Computed properties of SrSnS3 (C2/m)

This crystal was derived from BaHfS3 (C2/m) by replacing Hf by Sn, then replacing Ba by Sr.

Method
HSE06: hybrid DFT (our DFT code), gave the structure
r2SCAN: meta-GGA DFT (our DFT code), relaxed for itself
SevenNet-l3i5: machine-learned potential, relaxed for itself
GLLB-SC: DFT with a model potential (GPAW), at the HSE06 geometry

Computing times, on virtual CPUs of a shared AMD EPYC server
Method | k-points | One run
HSE06 (our DFT code) | 3×3×3 | 72 s on 1 CPU
r2SCAN (our DFT code) | 5×5×4 | 80 s on 1 CPU
GLLB-SC (GPAW) | 5×5×4 | not given
rMGGAC (VASP) | 5×5×4 | not given
HSEsol (our DFT code) | 3×3×3 | 65 s on 1 CPU
SevenNet-l3i5 | n/a | under 1 s on 1 CPU
One run is the wall time to compute the 10-atom cell from scratch, at fixed geometry with those k-points, plus any analysis of its bands, orbitals and charges, which differs between methods. Semilocal runs correct the energies, forces and stresses of HSE06 (our DFT code) and HSEsol (our DFT code) for a coarse k-mesh, and a single run's time leaves them out.

A machine-learned potential finds that this structure, once disturbed, distorts and gains at least 15 meV per atom. The formation energy's elemental references include the S8 molecule. The HSE06 k-mesh is coarse, which can put its gap about 0.05 eV off.

Structure
Monoclinic, C2/m (No. 12), with a = 11.373 Å, b = 6.858 Å, c = 6.526 Å, β = 103.8°
S 4i (0.8216, 0, 0.151), 8j (0.0892, 0.249, 0.303)
Sr 4i (0.3290, 0, 0.292)
Sn 2a (0, 0, 0), 2c (0, 0, 1/2)

Properties
Property | HSE06 | r2SCAN | SevenNet-l3i5 | GLLB-SC
Band gap (eV) | 1.48 | 0.93 | n/a | 1.67
Formation energy (eV/atom) | −1.092 | −1.204 | −0.989 | n/a
Volume per atom (Å³) | 24.71 | 24.75 | 25.17 | n/a
Harmonic-mean electron mass (m_e) | n/a | 0.712 | n/a | n/a
Highest TO phonon at Γ (cm⁻¹) | 364 | 357 | 342 | n/a

In HSE06 the gap is indirect. Local-orbital vdW-DF-cx in the program SIESTA disagrees on the band gap, giving 0.29 eV. PBEsol in our DFT code disagrees on the band gap, giving 0.45 eV.

Stability
At 0 K, HSE06 finds it unstable, with imaginary vibration at the zone centre (down to 56i cm⁻¹).